Orthorhombic HfTaN from first principles

HfTaN was modelled from HfZrN (Pm; itself made from Hf2N by substitution) by replacing Zr by Ta, then rearranging the Ta and Hf atoms into a pattern of space group Pmn21.

VASP relaxed the cell in r2SCAN, with PBE PAW potentials (N, Hf_pv, Ta_pv), a 520 eV cutoff, Gaussian smearing of 0.1 eV. That geometry also served for LDA (Quantum ESPRESSO). A copy was also relaxed with PBEsol (VASP) and the machine-learned potential MACE-MPA-0.

Computing times, on virtual CPUs of a shared Intel Xeon server
Method | k-points | One run
r2SCAN (VASP) | 6×11×3 | not given
r2SCAN (GPAW) | 6×11×3 | 12 min on 8 CPUs
PBEsol (VASP) | 6×11×3 | not given
LDA (Quantum ESPRESSO) | 6×11×3 | not given
LAK (VASP) | 6×11×3 | not given
MACE-MPA-0 | n/a | under 1 s on 1 CPU
One run is the wall time to compute the 12-atom cell from scratch, at fixed geometry with those k-points, plus any analysis of its bands, orbitals and charges, which differs between methods.

The density of states is a broadened average over interpolated bands, and can be 20% or more from the value at the Fermi level itself.

The crystal is orthorhombic (Pmn21). Its primitive cell in extended XYZ format, in Å:
12
Lattice="0 5.552 0.0039 3.0725 0 0 0 0.007 -9.9512" pbc="T T T"
N 0 5.53 -0.077
N 1.536 2.755 -2.461
N 0 0.012 -4.943
N 1.536 2.79 -7.55
Ta 0 1.88 -1.224
Ta 1.536 0.87 -3.681
Ta 0 3.65 -8.811
Ta 1.536 4.656 -1.316
Hf 0 3.653 -3.743
Hf 0 1.929 -6.221
Hf 1.536 4.705 -6.27
Hf 1.536 0.881 -8.75

At 0 K, MACE-MPA-0 finds no imaginary vibration in a supercell of 48 atoms. In r2SCAN another ordering, of space group Pmn21, lies 27 meV/atom lower.

Property | Method and value
Formation energy (eV/atom) | r2SCAN gives −1.230, PBEsol gives −1.234, MACE-MPA-0 gives −1.106
Volume per atom (Å³) | r2SCAN gives 14.15, PBEsol gives 13.91, MACE-MPA-0 gives 14.45
Bulk modulus (GPa) | MACE-MPA-0 gives 223
Density of states within 0.4 eV of E_F (states/eV per atom) | r2SCAN gives 0.33, PBEsol gives 0.39, LDA gives 0.40

It has no band gap in r2SCAN, and the states at the Fermi level are mainly Ta d and Hf d.